Computed properties of WMo7 (Fm-3m)

This crystal was built from WCo7 (Fm-3m) by replacing Co by Mo.

How was it computed?
PBEsol: plane-wave DFT (VASP), gave the structure
HSE06: hybrid DFT (our DFT code), relaxed for itself
MACE-MPA-0: machine-learned potential, relaxed for itself
r2SCAN: meta-GGA DFT (our DFT code), relaxed for itself

Computing times, on virtual CPUs of a shared AMD EPYC server
Method | k-points | One run
PBEsol (VASP) | 9×9×9 | not given
r2SCAN (our DFT code) | 9×9×9 | 21 s on 1 CPU
HSE06 (our DFT code) | 7×7×7 | 32 s on 6 CPUs
HSE12s (our DFT code) | 7×7×7 | 40 s on 6 CPUs
MACE-MPA-0 | n/a | under 1 s on 1 CPU
One run is the wall time to compute the 8-atom cell from scratch, at fixed geometry with those k-points, plus any analysis of its bands, orbitals and charges, which differs between methods.

A machine-learned potential finds that this structure, once disturbed, distorts and gains at least 416 meV per atom. HSE06 tends to make a metal's bands too wide and its moments too large, so a GGA is often nearer to measurement. The density of states is a broadened average over interpolated bands, and can be 20% or more from the value at the Fermi level itself.

Where are the atoms?
The crystal is cubic (Fm-3m). Its primitive cell in POSCAR format:
WMo7
1.0
-2.8059 -2.8059 3.9682
-2.8059 2.8059 3.9682
-5.6119 0 0
Mo W
7 1
Direct
0.5 0.5 0.5
0.5 0 0
0.5 0 0.5
0 0.5 0.5
0 0.5 0
0.5 0.5 0
0 0 0.5
0 0 0

What is known of its stability?
At 0 K, PBEsol in our DFT code finds it unstable against strain. In PBEsol it is unstable against its elements.

What does the calculation predict?
Property | PBEsol | HSE06 | MACE-MPA-0 | r2SCAN
Formation energy (eV/atom) | 0.438 | 0.609 | 0.432 | 0.495
Volume per atom (Å³) | 15.62 | 15.67 | 16.40 | 15.89
Density of states at E_F (states/eV per atom) | 1.25 | 1.04 | n/a | 1.23
Highest phonon at Γ (cm⁻¹) | n/a | n/a | 207 | 286

It has no band gap in PBEsol, and the states at the Fermi level are mainly Mo d. It has none in HSE06 or HSE12s either.